Relaxed structures from a DFT study of Ti on Si's site in Si3N4 (P63/m)

They can include metastable forms and reference structures, such as a clean host or a free molecule. Learned potentials proposed many of the starting structures, and made any amorphous part.

A periodic cell (N48Si35Ti, charge -3, atomic moments summing to 0.7 μB), relaxed in r2SCAN:
84
Lattice="3.8028 -6.5866 5.8122 -7.6055 0 5.8122 -3.8028 -6.5866 -5.8122" pbc="T T T"
N -2.767 -8.735 -2.197
N -6.264 -6.394 -2.17
N -2.41 -4.572 -2.179
N -0.768 -11.591 -1.064
N -5.208 -8.58 -0.712
N -9.012 -6.777 -0.732
N -1.415 -6.745 -0.737
Si -6.227 -5.441 -0.728
Si -1.584 -5.032 -0.74
N -4.804 -4.445 -0.688
N -1.402 -1.964 -0.73
Si -2.907 -9.537 -0.6
Ti -0.618 -10.386 0.514
N -7.628 -8.77 0.739
Si -5.995 -8.117 0.688
Si -8.991 -7.714 0.736
N -6.219 -6.376 0.74
N -2.409 -4.576 0.729
Si -4.016 -3.92 0.737
N -3.825 -2.203 0.731
Si -2.228 -1.528 0.747
N 0.001 -8.549 0.808
Si -1.402 -7.637 0.764
N -2.866 -8.543 0.867
Si -5.351 -11.62 2.14
N -3.788 -10.93 2.128
Si -9.222 -5.034 2.138
Si -2.433 -12.008 2.181
Si -3.635 -9.199 2.216
N -5.235 -8.554 2.209
N -8.99 -6.776 2.196
N -1.438 -6.711 2.233
Si -6.241 -5.439 2.183
Si 1.38 -5.424 2.17
Si -1.575 -5.009 2.194
N -7.595 -4.374 2.211
N -4.821 -4.426 2.185
N 0.017 -4.352 2.166
Si -7.399 -2.665 2.196
Si 0.2 -2.632 2.216
N -1.399 -1.98 2.192
N -1.082 -11.036 2.333
N -6.108 -11.131 3.577
Si -7.754 -10.617 3.553
Si 1.547 -8.123 3.615
Si -8.973 -7.753 3.648
Si -1.391 -7.714 3.645
N -6.222 -6.387 3.644
N 1.261 -6.442 3.56
N -2.429 -4.571 3.629
Si -4.012 -3.885 3.617
N -3.823 -2.184 3.602
N -6.59 -2.147 3.642
Si -5.177 -1.127 3.63
Si -0.222 -10.518 3.652
N -7.619 -8.853 3.684
N -0.039 -8.797 3.671
N -2.814 -8.717 3.67
Si -6.047 -8.129 3.658
Si -2.192 -1.532 3.699
N 0.052 -4.455 5.031
Si -5.399 -11.622 5.1
N -3.778 -10.958 5.079
Si -3.601 -9.248 5.106
N -5.177 -8.528 5.108
N -1.434 -6.765 5.099
Si 1.448 -5.495 5.056
Si -6.219 -5.406 5.077
Si -1.556 -5.01 5.066
N -7.595 -4.355 5.09
N -4.818 -4.388 5.052
Si -7.406 -2.632 5.096
N -6.18 -11.165 6.521
Si -1.387 -7.723 6.536
N -6.135 -6.325 6.516
N -2.413 -4.594 6.513
Si -4.001 -3.894 6.5
N -6.612 -2.128 6.547
N -2.788 -8.75 6.558
Si -6.017 -8.061 6.556
N 1.373 -6.413 6.554
N -4.8 -4.431 7.917
N -5.165 -8.535 7.999
N -1.415 -6.768 7.981

A periodic cell (N48Si35Ti, charge -4), relaxed in r2SCAN:
84
Lattice="3.8028 -6.5866 5.8122 -7.6055 0 5.8122 -3.8028 -6.5866 -5.8122" pbc="T T T"
N -2.824 -8.604 -2.269
N -6.266 -6.431 -2.217
N -2.382 -4.606 -2.148
Si -3.99 -3.932 -2.089
N -1.519 -10.489 -1.101
Si -3.28 -9.477 -0.792
Si -6.242 -5.47 -0.793
N -5.088 -8.608 -0.748
N -9.003 -6.785 -0.737
N -1.403 -6.791 -0.727
Si -1.562 -5.079 -0.711
N -4.788 -4.526 -0.666
N -1.383 -2.019 -0.716
Ti -0.608 -10.729 0.691
N -7.573 -8.771 0.676
N 0.046 -8.709 0.69
Si -5.943 -8.128 0.67
Si -1.321 -7.757 0.734
Si -8.954 -7.715 0.715
N -6.206 -6.4 0.711
N -3.822 -2.389 0.735
Si -2.284 -1.63 0.729
N -2.703 -8.819 0.756
N -2.391 -4.674 0.756
Si -4.012 -4.054 0.762
Si -2.464 -12.016 1.974
Si -5.461 -11.659 2.215
N -3.89 -10.987 2.208
Si -3.576 -9.306 2.171
N -5.133 -8.519 2.166
N -8.962 -6.754 2.159
N -1.396 -6.801 2.199
Si -6.239 -5.458 2.173
Si 1.437 -5.422 2.242
Si -1.543 -5.08 2.212
Si -9.187 -5.024 2.159
N -4.796 -4.511 2.213
N -7.572 -4.375 2.199
N 0.037 -4.376 2.203
Si -7.348 -2.652 2.158
Si 0.218 -2.644 2.156
N -1.384 -2.013 2.151
N -1.135 -11.056 2.494
N -7.564 -8.698 3.533
Si -7.898 -10.384 3.576
N -2.772 -8.791 3.624
Si -5.971 -8.084 3.622
Si 1.613 -8.081 3.636
Si -1.382 -7.767 3.643
Si -8.97 -7.695 3.604
N -2.416 -4.627 3.637
Si -3.993 -3.927 3.622
N -6.566 -2.203 3.65
N -3.795 -2.217 3.61
Si -2.169 -1.533 3.642
Si -5.175 -1.158 3.64
N -6.326 -11.179 3.669
N 0.02 -8.788 3.682
N -6.188 -6.368 3.651
N 1.485 -6.383 3.659
Si -5.431 -11.631 5.118
N -3.799 -10.976 5.073
Si -3.544 -9.256 5.108
N -5.127 -8.519 5.078
N -1.504 -6.821 5.062
Si -6.195 -5.429 5.11
Si -1.577 -5.095 5.101
N -0.02 -4.5 5.115
N -7.581 -4.394 5.119
N -4.808 -4.401 5.06
Si -7.389 -2.672 5.088
Si 1.558 -5.459 5.339
N -2.708 -8.76 6.544
Si -6.006 -8.107 6.539
N -2.454 -4.641 6.538
Si -3.997 -3.896 6.498
N -6.559 -2.164 6.52
N -6.17 -11.193 6.558
Si -1.154 -7.667 6.555
N 0.746 -6.696 6.602
N -6.124 -6.351 6.562
N -4.813 -4.355 7.913
N -5.14 -8.55 7.994
N -1.534 -6.796 8.043

A periodic cell (N96Si71Ti), relaxed in r2SCAN:
168
Lattice="0 13.1731 0 11.4083 6.5866 0 -3.8028 6.5866 -11.6244" pbc="T T T"
N -2.365 8.516 -10.899
N 1.015 10.989 -10.899
N 3.801 10.98 -10.895
Si -2.182 11.706 -10.899
Si 5.391 11.662 -10.897
Si 2.413 12.011 -10.9
N -2.348 13.426 -10.902
N 5.211 13.392 -10.898
N 1.35 15.132 -10.902
Ti 7.306 15.842 -10.899
Si -0.222 15.858 -10.906
N 4.852 17.544 -10.897
N -2.794 17.597 -10.898
N -0.001 17.57 -10.899
N 7.627 17.696 -10.897
Si 1.59 18.244 -10.895
Si -1.384 18.609 -10.898
Si 6.208 18.645 -10.895
N 1.405 19.968 -10.892
N 5.179 21.741 -10.893
Si 3.592 22.436 -10.89
Si 2.184 14.683 -9.451
N -1.407 6.372 -9.435
Si -1.578 8.094 -9.428
N 0.007 8.782 -9.426
N 2.787 8.756 -9.441
Si 0.207 10.498 -9.443
N -1.37 11.216 -9.447
N 6.223 11.211 -9.44
N 2.384 12.96 -9.448
Si -2.418 14.348 -9.445
Si 5.126 14.299 -9.405
N -1.024 15.372 -9.449
N 3.769 15.361 -9.447
Si 4.009 17.072 -9.441
N 2.432 17.793 -9.446
N 6.162 19.568 -9.433
Si 1.384 20.914 -9.439
Si 6.009 21.293 -9.436
N 7.601 21.965 -9.443
Si 7.81 23.682 -9.442
N 6.498 15.315 -9.281
Si -1.382 5.427 -7.984
N -2.431 8.552 -7.979
Si 3.586 9.251 -7.986
N 1.013 10.994 -7.99
N 3.789 10.963 -7.992
Si 5.378 11.635 -7.98
Si -2.218 11.654 -7.997
Si 2.415 12.011 -7.992
N 5.157 13.347 -7.96
N -2.402 13.38 -8.004
N 1.365 15.136 -7.996
Si -0.212 15.852 -8.001
N 0.003 17.565 -7.989
N 4.812 17.58 -7.99
N 7.597 17.561 -7.982
Si 1.594 18.241 -7.99
Si 6.213 18.602 -7.989
N 1.411 19.964 -7.988
N 5.176 21.737 -7.983
N 8.619 24.173 -7.988
Si 7.386 15.841 -7.926
N -1.024 15.347 -6.56
Si 8.982 20.912 -6.55
N -1.412 6.376 -6.532
Si 1.376 7.738 -6.534
Si -1.595 8.1 -6.527
N -0.004 8.777 -6.532
N 2.78 8.753 -6.535
Si 0.204 10.494 -6.54
Si 7.811 10.495 -6.537
N -1.381 11.2 -6.545
N 6.224 11.193 -6.532
N 2.384 12.96 -6.542
Si 5.178 14.317 -6.519
Si 2.211 14.684 -6.549
N 6.586 15.33 -6.483
N 3.801 15.363 -6.543
Si 4.009 17.08 -6.536
N 2.425 17.785 -6.537
N 6.188 19.55 -6.536
Si 6.01 21.275 -6.534
N 7.601 21.952 -6.54
N -0.004 4.385 -5.093
Si 1.587 5.063 -5.086
Si -1.386 5.425 -5.081
N 1.405 6.787 -5.083
N 5.173 8.551 -5.083
Si 3.589 9.255 -5.087
N 1.012 10.994 -5.088
N 3.796 10.971 -5.088
N 8.619 10.994 -5.085
Si 5.388 11.646 -5.079
Si 2.415 12.012 -5.09
N 5.203 13.368 -5.069
N 1.376 15.14 -5.101
N 8.981 15.139 -5.073
Si -0.21 15.841 -5.118
Si 7.395 15.838 -5.052
N 4.815 17.578 -5.085
N 7.6 17.556 -5.075
Si 9.191 18.233 -5.092
Si 6.218 18.597 -5.085
N 9.007 19.955 -5.105
N -1.023 15.333 -3.688
Si 8.979 20.904 -3.655
N 2.422 4.615 -3.632
N 6.186 6.374 -3.634
Si 1.379 7.739 -3.633
Si 6.01 8.098 -3.632
N -0.001 8.778 -3.629
N 2.778 8.762 -3.636
N 7.601 8.777 -3.635
Si 0.205 10.495 -3.635
Si 7.811 10.493 -3.633
N 6.227 11.197 -3.628
N 2.39 12.963 -3.64
N 9.993 12.963 -3.629
Si 5.179 14.323 -3.623
Si 2.208 14.687 -3.646
Si 9.817 14.689 -3.625
N 6.584 15.337 -3.61
N 3.799 15.364 -3.638
Si 4.007 17.081 -3.632
N 10.027 17.781 -3.638
Si -0.22 2.667 -2.246
N -0.008 4.387 -2.188
Si 1.585 5.068 -2.179
Si 6.219 5.425 -2.183
N 1.402 6.794 -2.177
N 5.165 8.549 -2.185
Si 3.589 9.267 -2.19
N 1.013 11 -2.184
N 3.805 10.979 -2.187
N 8.614 10.993 -2.179
Si 5.396 11.653 -2.175
Si 2.42 12.014 -2.188
Si 10.015 12.015 -2.178
N 5.213 13.376 -2.171
N 1.372 15.139 -2.195
N 8.98 15.151 -2.177
Si 7.39 15.837 -2.165
N 7.593 17.549 -2.174
N 4.817 17.581 -2.183
Si 9.182 18.222 -2.19
N 8.961 19.934 -2.214
N 10.298 8.73 -0.892
Si 8.928 7.713 -0.768
Si 4.01 3.912 -0.731
N 2.432 4.63 -0.728
N 6.186 6.374 -0.728
Si 1.385 7.761 -0.734
Si 5.985 8.097 -0.729
N -0.003 8.791 -0.728
N 2.778 8.786 -0.739
N 7.57 8.774 -0.728
Si 0.204 10.508 -0.729
Si 7.812 10.485 -0.728
N 6.234 11.206 -0.719
N 2.397 12.959 -0.736
N 9.965 12.981 -0.734
Si 5.186 14.328 -0.721
Si 2.225 14.681 -0.746
Si 9.813 14.706 -0.725
N 6.59 15.342 -0.713
N 3.81 15.37 -0.744
N 10.026 17.798 -0.73

A periodic cell (N96Si71Ti, charge -2), relaxed in r2SCAN:
168
Lattice="0 13.1731 0 11.4083 6.5866 0 -3.8028 6.5866 -11.6244" pbc="T T T"
N -2.438 8.501 -10.901
N 3.764 10.915 -10.894
N 1.009 10.98 -10.898
Si 5.362 11.571 -10.897
Si -2.218 11.675 -10.898
Si 2.416 11.999 -10.899
N 5.138 13.246 -10.902
N -2.328 13.418 -10.9
N 1.349 15.13 -10.906
Ti 7.051 15.834 -10.901
Si -0.212 15.863 -10.909
N 4.864 17.546 -10.899
N -2.791 17.596 -10.898
N -0.004 17.578 -10.904
N 7.602 17.728 -10.895
Si 1.591 18.246 -10.901
Si -1.389 18.623 -10.901
Si 6.219 18.656 -10.896
N 1.384 19.966 -10.896
N 5.18 21.729 -10.89
Si 3.573 22.387 -10.887
Si 5.219 14.403 -9.589
Si -1.628 8.113 -9.464
N 2.364 12.953 -9.453
Si 2.202 14.681 -9.46
N -1.022 15.379 -9.455
N 2.439 17.809 -9.452
N -1.407 6.378 -9.434
N -0.013 8.781 -9.433
Si 0.198 10.493 -9.444
N -1.371 11.222 -9.441
N 6.214 11.157 -9.438
Si -2.407 14.341 -9.448
N 3.76 15.37 -9.448
Si 4.017 17.064 -9.447
N 6.159 19.578 -9.424
Si 1.355 20.911 -9.439
Si 6.017 21.294 -9.431
N 2.782 21.895 -9.43
N 7.613 21.958 -9.443
Si 7.811 23.677 -9.443
N 6.544 15.31 -9.128
Si -1.378 5.436 -7.99
N -2.384 8.579 -7.954
Si 3.591 9.253 -7.989
N 1.02 10.989 -7.992
N 3.794 10.962 -7.998
Si -2.205 11.668 -7.989
Si 5.377 11.681 -8.004
Si 2.424 12.012 -8.001
N -2.386 13.394 -7.994
N 5.158 13.371 -8.02
N 1.368 15.135 -8.005
Si -0.202 15.856 -8.014
N 0.009 17.57 -7.996
N 4.816 17.599 -7.993
Si 1.602 18.242 -7.995
Si 6.225 18.606 -7.987
N 1.4 19.963 -7.983
N 5.181 21.74 -7.979
N 8.622 24.18 -7.99
Si 7.435 15.856 -7.872
N 7.618 17.585 -7.933
Si 5.206 14.32 -6.585
Si 2.232 14.691 -6.566
N -1.016 15.355 -6.577
N 3.818 15.369 -6.555
N -1.4 6.381 -6.531
Si 1.389 7.741 -6.533
Si -1.568 8.107 -6.522
N 0.02 8.787 -6.515
N 2.795 8.751 -6.532
Si 0.212 10.504 -6.538
Si 7.809 10.509 -6.54
N -1.366 11.219 -6.531
N 6.226 11.206 -6.547
N 2.385 12.963 -6.548
Si 4.024 17.081 -6.545
N 2.438 17.792 -6.541
N 6.197 19.559 -6.529
Si 8.99 20.922 -6.534
Si 6.019 21.282 -6.532
N 7.608 21.963 -6.537
N 6.61 15.34 -6.441
N 0.011 4.393 -5.112
Si 1.602 5.067 -5.088
Si -1.375 5.429 -5.083
N 1.418 6.793 -5.08
N 5.187 8.56 -5.078
Si 3.603 9.263 -5.087
N 1.021 11 -5.084
N 3.806 10.977 -5.095
N 8.622 11.008 -5.088
Si 5.397 11.662 -5.096
Si 2.425 12.018 -5.096
N 5.214 13.38 -5.098
N 1.4 15.151 -5.118
N 9.006 15.153 -5.065
Si -0.191 15.845 -5.144
N 4.828 17.587 -5.09
N 7.615 17.566 -5.053
Si 9.202 18.256 -5.076
Si 6.232 18.605 -5.08
N 9.012 19.975 -5.083
Si 7.414 15.845 -5.029
Si 2.233 14.696 -3.658
N -0.999 15.346 -3.733
N 3.822 15.37 -3.659
N 2.444 4.625 -3.637
N 6.188 6.379 -3.629
Si 1.388 7.749 -3.63
Si 6.027 8.105 -3.625
N 0.01 8.79 -3.621
N 2.787 8.771 -3.639
N 7.614 8.787 -3.632
Si 0.205 10.51 -3.63
Si 7.818 10.5 -3.632
N 6.23 11.205 -3.639
N 2.401 12.968 -3.648
N 10.004 12.972 -3.634
Si 5.194 14.324 -3.646
Si 9.829 14.696 -3.619
N 6.601 15.333 -3.597
Si 4.024 17.085 -3.636
N 10.034 17.802 -3.624
Si 9.006 20.912 -3.594
Si -0.169 2.684 -2.303
N 0.014 4.413 -2.234
Si 1.6 5.078 -2.183
Si 6.228 5.428 -2.174
N 1.426 6.806 -2.178
N 5.167 8.548 -2.185
Si 3.599 9.271 -2.189
N 1.018 11.006 -2.181
N 3.809 10.983 -2.192
N 8.615 11.014 -2.184
Si 5.402 11.658 -2.182
Si 2.425 12.024 -2.189
Si 10.027 12.017 -2.179
N 5.199 13.377 -2.189
N 1.417 15.163 -2.223
N 8.989 15.155 -2.174
Si 7.397 15.84 -2.153
N 4.824 17.576 -2.18
N 7.598 17.551 -2.163
Si 9.181 18.269 -2.167
N 8.96 19.96 -2.159
N 10.341 8.731 -1.049
Si 4.003 3.906 -0.728
N 2.433 4.633 -0.731
N 6.166 6.366 -0.722
Si 1.398 7.756 -0.726
Si 6.003 8.094 -0.728
N 0.01 8.786 -0.722
N 2.782 8.795 -0.741
N 7.56 8.786 -0.735
Si 0.206 10.504 -0.728
Si 7.818 10.479 -0.728
N 6.24 11.222 -0.725
N 2.396 12.965 -0.745
N 9.963 12.991 -0.742
Si 5.158 14.323 -0.731
Si 2.176 14.7 -0.712
Si 9.822 14.708 -0.724
N 6.585 15.307 -0.719
N 3.79 15.367 -0.742
N 10.018 17.747 -0.732
Si 9.018 7.818 -0.589

A periodic cell (N96Si71Ti, charge -4), relaxed in r2SCAN:
168
Lattice="0 13.1731 0 11.4083 6.5866 0 -3.8028 6.5866 -11.6244" pbc="T T T"
Ti 6.964 15.916 -11.145
Si 1.597 18.224 -10.956
N -2.356 8.617 -10.923
N 3.776 10.93 -10.905
N 1.03 10.977 -10.9
Si 5.368 11.607 -10.9
Si -2.192 11.675 -10.894
Si 2.422 12.015 -10.919
N 5.148 13.28 -10.87
N -2.299 13.426 -10.908
N 1.351 15.128 -10.928
Si -0.212 15.87 -10.923
N -2.807 17.61 -10.908
N -0.037 17.576 -10.875
Si -1.393 18.632 -10.909
Si 6.232 18.641 -10.889
N 1.382 19.968 -10.89
N 5.192 21.731 -10.902
Si 3.588 22.395 -10.904
N 4.798 17.688 -10.781
N 7.643 17.761 -10.839
Si -1.621 8.147 -9.501
N 2.367 12.962 -9.461
Si -2.404 14.342 -9.461
Si 5.188 14.38 -9.527
Si 2.2 14.696 -9.484
N -1.018 15.375 -9.457
N 3.761 15.387 -9.462
N 7.619 21.966 -9.452
Si 7.81 23.683 -9.454
N -1.425 6.398 -9.443
N 0.01 8.788 -9.41
Si 0.216 10.492 -9.448
N -1.335 11.245 -9.435
N 6.211 11.159 -9.441
Si 3.965 17.109 -9.435
N 2.374 17.788 -9.434
N 6.184 19.598 -9.413
Si 1.363 20.907 -9.449
Si 6.024 21.297 -9.438
N 2.794 21.899 -9.443
N 6.541 15.319 -9.28
Si -1.394 5.447 -8.002
N -2.396 8.582 -7.981
Si 3.591 9.256 -8.001
N 1.03 10.988 -7.99
N 3.791 10.968 -8.007
N 8.61 11.012 -7.996
Si -2.217 11.657 -8.007
Si 5.378 11.67 -8.004
Si 2.422 12.019 -8.012
N -2.388 13.389 -8.008
N 5.159 13.37 -8.013
N 1.362 15.135 -8.017
Si 7.406 15.838 -7.979
Si -0.211 15.858 -8.013
N -0.019 17.572 -7.974
N 4.789 17.617 -7.974
N 7.603 17.573 -7.955
Si 1.572 18.241 -7.995
Si 6.214 18.604 -8.001
N 1.396 19.965 -7.983
N 5.181 21.749 -7.985
N 2.382 12.965 -6.558
Si 5.201 14.323 -6.578
Si 2.223 14.695 -6.579
N -1.016 15.344 -6.568
N 3.812 15.369 -6.567
Si 8.985 20.915 -6.551
N 7.605 21.96 -6.556
N -1.411 6.376 -6.532
Si 1.379 7.737 -6.539
Si -1.585 8.103 -6.545
N 2.787 8.749 -6.547
N 0.008 8.782 -6.521
Si 0.208 10.497 -6.547
Si 7.804 10.507 -6.54
N -1.371 11.21 -6.548
N 6.217 11.2 -6.55
N 6.61 15.335 -6.501
Si 4.008 17.087 -6.543
N 2.415 17.784 -6.538
N 6.198 19.557 -6.538
Si 6.016 21.279 -6.542
N -0.002 4.378 -5.092
Si 1.589 5.055 -5.083
Si -1.391 5.414 -5.076
N 1.409 6.782 -5.09
N 5.172 8.549 -5.096
Si 3.591 9.255 -5.096
N 1.014 10.995 -5.092
N 3.793 10.971 -5.119
N 8.603 11.003 -5.09
Si 5.39 11.651 -5.087
Si 2.418 12.016 -5.104
N 5.215 13.372 -5.11
N 9.001 15.129 -5.077
N 1.403 15.154 -5.129
Si -0.2 15.829 -5.118
Si 7.414 15.832 -5.072
N 4.825 17.59 -5.098
N 7.609 17.554 -5.077
Si 9.195 18.242 -5.094
Si 6.229 18.602 -5.093
N 8.997 19.958 -5.112
N 2.774 8.754 -3.654
N 7.601 8.781 -3.677
N 2.394 12.973 -3.667
Si 5.213 14.31 -3.651
Si 2.28 14.705 -3.686
N -0.999 15.287 -3.709
N 3.863 15.372 -3.71
N 2.452 4.626 -3.643
N 6.179 6.373 -3.646
Si 1.382 7.722 -3.63
Si 6.017 8.104 -3.638
N 0.007 8.771 -3.631
Si 0.202 10.492 -3.638
Si 7.792 10.503 -3.602
N 6.204 11.193 -3.642
N 10.033 12.939 -3.62
Si 9.831 14.659 -3.626
N 6.62 15.318 -3.628
Si 4.033 17.085 -3.641
N 10.027 17.773 -3.648
Si 8.971 20.888 -3.62
N 1.545 15.235 -2.267
Si -0.131 2.504 -2.246
N 0.029 4.293 -2.183
Si 1.594 5.018 -2.17
Si 6.238 5.434 -2.181
N 1.409 6.767 -2.182
N 5.145 8.533 -2.211
Si 3.591 9.279 -2.205
N 1.005 11.01 -2.195
N 3.779 10.981 -2.243
N 8.638 10.98 -2.216
Si 10.049 11.938 -2.156
Si 2.421 12.03 -2.198
N 5.199 13.374 -2.208
N 8.996 15.137 -2.186
Si 7.405 15.82 -2.172
N 7.593 17.529 -2.181
N 4.838 17.573 -2.191
Si 9.171 18.248 -2.193
N 8.877 19.913 -2.22
Si 5.412 11.631 -2.129
N 10.776 8.041 -1.056
Si 6.038 8.139 -0.761
N 7.617 8.706 -0.822
N 2.777 8.792 -0.758
N 2.395 12.975 -0.753
N 3.835 15.365 -0.759
Si 4.026 3.895 -0.734
N 2.47 4.647 -0.725
N 6.155 6.377 -0.736
Si 1.398 7.747 -0.738
N 0.011 8.788 -0.735
Si 0.197 10.513 -0.738
N 6.154 11.186 -0.726
N 10.002 12.977 -0.749
Si 5.179 14.298 -0.74
Si 2.2 14.722 -0.722
Si 9.831 14.682 -0.735
N 6.606 15.295 -0.73
N 10.008 17.759 -0.741
Si 9.112 7.76 -0.641
Si 8.622 10.105 -0.623

A periodic cell (N96Si71Ti, charge -3, atomic moments summing to 0.8 μB), relaxed in r2SCAN:
168
Lattice="0 13.1731 0 11.4083 6.5866 0 -3.8028 6.5866 -11.6244" pbc="T T T"
N -2.412 8.557 -10.899
N 3.751 10.887 -10.894
N 1.014 10.972 -10.9
Si 5.343 11.558 -10.899
Si -2.198 11.69 -10.899
Si 2.421 11.994 -10.901
N 5.05 13.205 -10.906
N -2.293 13.436 -10.9
N 1.336 15.124 -10.905
Si -0.221 15.863 -10.909
Ti 7.001 15.926 -10.89
N -2.797 17.597 -10.897
N -0.012 17.578 -10.904
N 4.856 17.56 -10.908
N 7.627 17.796 -10.902
Si 1.583 18.247 -10.903
Si -1.397 18.631 -10.899
Si 6.22 18.664 -10.898
N 1.376 19.965 -10.898
N 5.181 21.724 -10.89
Si 3.568 22.366 -10.888
Si 5.223 14.427 -9.659
Si -1.635 8.133 -9.47
N 2.344 12.947 -9.454
Si 2.198 14.676 -9.458
Si 4.012 17.06 -9.457
N 2.432 17.813 -9.454
N -1.413 6.387 -9.433
N -0.004 8.782 -9.422
Si 0.204 10.491 -9.443
N 6.203 11.148 -9.439
N -1.355 11.234 -9.44
Si -2.406 14.342 -9.446
N -1.027 15.387 -9.45
N 3.744 15.376 -9.436
N 6.144 19.58 -9.421
Si 1.348 20.905 -9.437
Si 6.015 21.293 -9.429
N 2.787 21.869 -9.428
N 7.612 21.957 -9.442
Si 7.802 23.679 -9.443
N 6.628 15.118 -9.108
Si -1.383 5.441 -7.993
Si 3.59 9.243 -7.992
N 3.785 10.947 -8.001
N 1.023 10.981 -7.986
Si -2.218 11.647 -7.995
Si 5.364 11.682 -8.005
Si 2.426 12.01 -8.001
N 5.092 13.349 -8.009
N -2.395 13.382 -7.997
N 1.359 15.13 -8.002
Si -0.207 15.856 -8.01
N 0.003 17.57 -7.994
N 4.81 17.587 -7.999
N 7.606 17.55 -7.954
Si 1.597 18.24 -7.996
Si 6.225 18.585 -7.999
N 1.396 19.959 -7.978
N 5.18 21.734 -7.976
N 8.618 24.179 -7.99
N -2.349 8.605 -7.941
Si 7.435 15.801 -7.891
Si 5.199 14.307 -6.603
Si 2.229 14.687 -6.565
N -1.022 15.349 -6.577
N 3.813 15.364 -6.55
N -1.401 6.379 -6.529
Si 1.39 7.735 -6.528
Si -1.561 8.109 -6.518
N 2.798 8.738 -6.534
N 0.028 8.782 -6.498
Si 0.211 10.501 -6.535
Si 7.802 10.503 -6.542
N -1.368 11.216 -6.532
N 6.219 11.195 -6.548
N 2.37 12.957 -6.545
Si 4.021 17.07 -6.55
N 2.435 17.79 -6.543
N 6.196 19.546 -6.539
Si 8.987 20.911 -6.535
Si 6.018 21.271 -6.534
N 7.606 21.955 -6.541
N 6.606 15.327 -6.438
N 0.007 4.386 -5.112
Si 1.598 5.059 -5.088
Si -1.378 5.424 -5.083
N 1.416 6.786 -5.077
N 5.182 8.55 -5.082
Si 3.601 9.257 -5.09
N 1.016 10.996 -5.078
N 3.8 10.972 -5.096
N 8.617 11.004 -5.09
Si 5.391 11.66 -5.1
Si 2.418 12.016 -5.094
N 5.207 13.374 -5.099
N 9.007 15.149 -5.061
N 1.399 15.15 -5.119
Si -0.197 15.835 -5.14
N 4.823 17.585 -5.095
N 7.611 17.559 -5.057
Si 9.198 18.253 -5.075
Si 6.229 18.598 -5.086
N 9.005 19.97 -5.084
Si 7.411 15.837 -5.034
Si 5.194 14.319 -3.653
Si 2.238 14.698 -3.659
N -1.002 15.333 -3.737
N 3.828 15.368 -3.668
N 2.439 4.623 -3.637
N 6.176 6.372 -3.635
Si 1.385 7.741 -3.627
Si 6.024 8.099 -3.627
N 0.007 8.782 -3.616
N 2.782 8.767 -3.643
N 7.608 8.782 -3.641
Si 0.199 10.505 -3.626
Si 7.813 10.492 -3.634
N 6.224 11.199 -3.642
N 2.395 12.967 -3.647
N 10.003 12.962 -3.631
Si 9.826 14.687 -3.616
N 6.603 15.324 -3.598
Si 4.021 17.082 -3.639
N 10.029 17.793 -3.624
Si 9 20.902 -3.58
Si -0.176 2.645 -2.286
N 0.004 4.39 -2.227
Si 1.59 5.063 -2.176
Si 6.23 5.425 -2.177
N 1.42 6.798 -2.176
N 5.156 8.541 -2.191
Si 3.593 9.273 -2.194
N 1.014 11.006 -2.179
N 3.801 10.985 -2.197
N 8.606 11.011 -2.187
Si 5.395 11.658 -2.187
Si 2.418 12.031 -2.183
Si 10.025 12.003 -2.173
N 5.194 13.374 -2.194
N 1.437 15.181 -2.231
N 8.988 15.153 -2.176
Si 7.395 15.832 -2.154
N 7.592 17.539 -2.162
N 4.828 17.57 -2.188
Si 9.171 18.273 -2.167
N 8.912 19.946 -2.166
N 10.376 8.62 -1.065
N 3.797 15.368 -0.752
Si 4.009 3.903 -0.732
N 2.449 4.647 -0.733
N 6.146 6.361 -0.725
Si 1.399 7.758 -0.726
Si 5.994 8.09 -0.73
N 0.008 8.784 -0.722
N 2.777 8.803 -0.748
N 7.54 8.79 -0.746
Si 0.198 10.506 -0.727
Si 7.809 10.476 -0.73
N 6.229 11.226 -0.729
N 2.388 12.975 -0.741
N 9.947 12.994 -0.749
Si 5.151 14.318 -0.736
Si 2.166 14.721 -0.704
Si 9.82 14.707 -0.727
N 6.589 15.284 -0.721
N 10.009 17.736 -0.733
Si 9.016 7.84 -0.529
